Relaxed structures: TiAu2

In TiAu2, one Au atom in 18 was replaced by Pd, Ag or Cd. All runs used one cell of 27 atoms, in which the atoms and the lattice relaxed.

Pd substituting for Au in TiAu2 (I4/mmm), 1 in 18, spin-polarized, relaxed in r2SCAN:
{"group": "I4mm", "cell": {"a": 10.28, "c": 8.562}, "sites": [["Au", "2a", 0, 0, 0.6711], ["Au", "8c", 0.1655, 0.1655, 0.1688], ["Au", "8c", 0.1666, 0.1666, 0.4972], ["Au", "8d", 0, 0.3315, 0.9981], ["Au", "8d", 0, 0.3325, 0.6687], ["Pd", "2a", 0, 0, 0.9956], ["Ti", "2a", 0, 0, 0.3301], ["Ti", "8c", 0.1649, 0.1649, 0.8347], ["Ti", "8d", 0, 0.3339, 0.3333]]}

Pd substituting for Au in TiAu2 (I4/mmm), 1 in 18, spin-polarized, relaxed in PBEsol:
{"group": "I4mm", "cell": {"a": 10.227, "c": 8.439}, "sites": [["Au", "2a", 0, 0, 0.6694], ["Au", "8c", 0.1653, 0.1653, 0.168], ["Au", "8c", 0.1669, 0.1669, 0.4981], ["Au", "8d", 0, 0.3326, 0.9986], ["Au", "8d", 0, 0.333, 0.6686], ["Pd", "2a", 0, 0, 0.9953], ["Ti", "2a", 0, 0, 0.3302], ["Ti", "8c", 0.1645, 0.1645, 0.8348], ["Ti", "8d", 0, 0.3329, 0.3333]]}

Ag substituting for Au in TiAu2 (I4/mmm), 1 in 18, spin-polarized, relaxed in r2SCAN:
{"group": "I4mm", "cell": {"a": 10.295, "c": 8.596}, "sites": [["Ag", "2a", 0, 0, 0.0007], ["Au", "2a", 0, 0, 0.6754], ["Au", "8c", 0.1649, 0.1649, 0.1692], ["Au", "8c", 0.1666, 0.1666, 0.4991], ["Au", "8d", 0, 0.3305, 0.9961], ["Au", "8d", 0, 0.3351, 0.6674], ["Ti", "2a", 0, 0, 0.3389], ["Ti", "8c", 0.1684, 0.1684, 0.8314], ["Ti", "8d", 0, 0.3332, 0.333]]}

Ag substituting for Au in TiAu2 (I4/mmm), 1 in 18, spin-polarized, relaxed in PBEsol:
{"group": "I4mm", "cell": {"a": 10.241, "c": 8.467}, "sites": [["Ag", "2a", 0, 0, 0.0014], ["Au", "2a", 0, 0, 0.6741], ["Au", "8c", 0.1652, 0.1652, 0.1687], ["Au", "8c", 0.1667, 0.1667, 0.4995], ["Au", "8d", 0, 0.3308, 0.9968], ["Au", "8d", 0, 0.335, 0.6669], ["Ti", "2a", 0, 0, 0.3384], ["Ti", "8c", 0.168, 0.168, 0.8318], ["Ti", "8d", 0, 0.3332, 0.3329]]}

Cd substituting for Au in TiAu2 (I4/mmm), 1 in 18, spin-polarized, relaxed in r2SCAN:
{"group": "I4mm", "cell": {"a": 10.318, "c": 8.62}, "sites": [["Au", "2a", 0, 0, 0.6769], ["Au", "8c", 0.1645, 0.1645, 0.1695], ["Au", "8c", 0.1672, 0.1672, 0.5004], ["Au", "8d", 0, 0.33, 0.995], ["Au", "8d", 0, 0.3362, 0.6666], ["Cd", "2a", 0, 0, 0.0025], ["Ti", "2a", 0, 0, 0.3462], ["Ti", "8c", 0.1713, 0.1713, 0.8288], ["Ti", "8d", 0, 0.3333, 0.3333]]}

Cd substituting for Au in TiAu2 (I4/mmm), 1 in 18, spin-polarized, relaxed in PBEsol:
{"group": "I4mm", "cell": {"a": 10.257, "c": 8.499}, "sites": [["Au", "2a", 0, 0, 0.6752], ["Au", "8c", 0.1651, 0.1651, 0.1689], ["Au", "8c", 0.167, 0.167, 0.5004], ["Au", "8d", 0, 0.3306, 0.996], ["Au", "8d", 0, 0.3358, 0.6663], ["Cd", "2a", 0, 0, 0.0028], ["Ti", "2a", 0, 0, 0.3453], ["Ti", "8c", 0.1705, 0.1705, 0.8296], ["Ti", "8d", 0, 0.3334, 0.3329]]}
